SrYZn (P4/nmm)

This crystal was modelled from SrYGa (P4/nmm) by replacing Ga by Zn.

Method
Our DFT code relaxed the cell in PBEsol, with our DFT code's soft PAW datasets, plane waves to 420 eV, Gaussian smearing of 0.1 eV.

Computing times, on virtual CPUs of a shared Intel Xeon server
Method | k-points | One run
PBEsol (our DFT code) | 8×8×6 | 40 s on 1 CPU
r2SCAN (our DFT code) | 8×8×6 | 83 s on 1 CPU
MS-B86bl (VASP) | 8×8×6 | not given
HSE06 (our DFT code) | 7×7×5 | 60 s on 6 CPUs
HISS+SOC (our DFT code) | 7×7×5 | 2.4 min on 16 CPUs
One run is the wall time to compute the 6-atom cell from scratch, at fixed geometry with those k-points, plus any analysis of its bands, orbitals and charges, which differs between methods.

The plasma energy is the unscreened one, from the bands' slopes on the Fermi surface, which was sampled on a fine grid of its own, and not on the k-mesh. It is not the plasmon's energy, which is shifted by transitions between bands. Among metals that have been measured, Drude fits to optical data mostly come within 10% of such values for simple and noble metals. They are up to about 40% lower for transition metals and their compounds, and lower still for strongly correlated ones. The mean over directions is a root mean square, and can be far from the value in any one direction: here the values in the basal plane and along c differ by a factor of up to 1.8. The product ρλ of resistivity and mean free path follows from the Fermi surface alone, which was sampled on a fine grid of its own, and not on the k-mesh. It assumes one mean free path λ for all electrons, and gives neither ρ nor λ by itself. The smaller it is, the less resistivity a thin film's or wire's surfaces add. As a guide to real films it is rough: among metals that have been measured, fits to resistivity against thickness match it for some, and are larger for most, at times tenfold. The mean over directions is a harmonic one, and can be far from the value in any one direction: here the values in the basal plane and along c differ by a factor of up to 2.0.

Structure
Tetragonal, P4/nmm (No. 129, origin choice 1), with a = 4.908 Å, c = 7.705 Å
Zn 2c (0, 1/2, 0.215)
Sr 2c (1/2, 0, 0.368)
Y 2a (0, 0, 0)

Properties
Formation energy (eV/atom): PBEsol gives −0.099
Volume per atom (Å³): PBEsol gives 30.93
Drude plasma energy (mean over directions), in eV: PBEsol gives 2.12
Resistivity times mean free path, ρλ (mean over directions), in 10⁻¹⁶ Ω m²: PBEsol gives 24.1

It has no band gap in PBEsol. It has none in HSE06 or HISS+SOC either.

Stability
At 0 K, PBEsol finds no imaginary vibration in a supercell of 48 atoms.